Relaxed structures: Mg4ZnO5

One point defect at a time was put into Mg4ZnO5: O vacancy (next to 4 Mg and 2 Zn); Mg vacancy. The perfect cell has 40 atoms. Its lattice was held, and the atoms relaxed.

Mg4ZnO5 (I4/m), relaxed in PBEsol (VASP):
{"group": "I4/m", "cell": {"a": 6.678, "c": 4.221}, "sites": [["Mg", "8h", 0.102, 0.2998, 0.5], ["O", "2b", 0, 0, 0.5], ["O", "8h", 0.1024, 0.3042, 0], ["Zn", "2a", 0, 0, 0]]}

A neutral O vacancy (next to 4 Mg and 2 Zn) in Mg4ZnO5 (I4/m), 40-atom cell, relaxed in PBEsol (VASP):
{"group": "I4/m", "cell": {"a": 9.445, "c": 8.441}, "sites": [["Mg", "8h", 0.0968, 0.1968, 0.5], ["Mg", "8h", 0.1023, 0.2068, 0], ["Mg", "16i", 0.098, 0.7017, 0.2492], ["O", "2b", 0, 0, 0.5], ["O", "4d", 0, 0.5, 0.25], ["O", "8h", 0.0996, 0.7039, 0.5], ["O", "8h", 0.1007, 0.7037, 0], ["O", "16i", 0.1017, 0.2044, 0.2492], ["Zn", "4c", 0, 0.5, 0], ["Zn", "4e", 0, 0, 0.2244]]}

A neutral Mg vacancy in Mg4ZnO5 (I4/m), 40-atom cell, spin-polarized, relaxed in PBEsol (VASP):
39
Lattice="0 -6.6785 4.2206 -6.6785 0 4.2206 0 -6.6785 -4.2206" pbc="T T T"
Zn -0.03 -6.625 -4.156
Mg -1.978 -7.299 -2.11
O -0.663 -11.343 -0.115
Zn -0.03 -6.625 -0.065
Mg -2.61 -5.327 -0.061
Mg -1.311 -2.696 -0.066
O -3.329 -10.018 0.019
Mg -4.024 -8.009 0.001
O -2.02 -7.339 -0.019
O -4.683 -6.012 0.018
Mg -1.311 -9.375 0.066
O -0.663 -4.665 0.115
O -2.814 -12.071 2.11
O -5.343 -10.68 2.11
Zn -3.25 -10.06 2.11
O -1.371 -9.218 2.11
Mg -5.97 -8.725 2.11
O -4.008 -8.011 2.11
Mg -2.023 -7.323 2.11
O -6.635 -6.811 2.11
O -0.001 -6.687 2.11
Mg -4.712 -5.983 2.11
O -2.682 -5.365 2.11
Mg -0.694 -4.683 2.11
O -5.171 -3.944 2.11
Zn -3.291 -3.329 2.11
O -1.378 -2.668 2.11
O -4.014 -1.317 2.11
O -3.329 -10.018 4.202
O -6.006 -8.71 4.229
Mg -4.024 -8.009 4.219
O -2.02 -7.339 4.239
O -4.683 -6.012 4.203
Mg -5.383 -4.043 4.191
O -6.006 -2.032 4.212
Mg -5.383 -10.722 4.25
Mg -2.61 -5.327 4.282
Mg -6.035 -8.718 6.331
Mg -4.724 -6.002 6.331
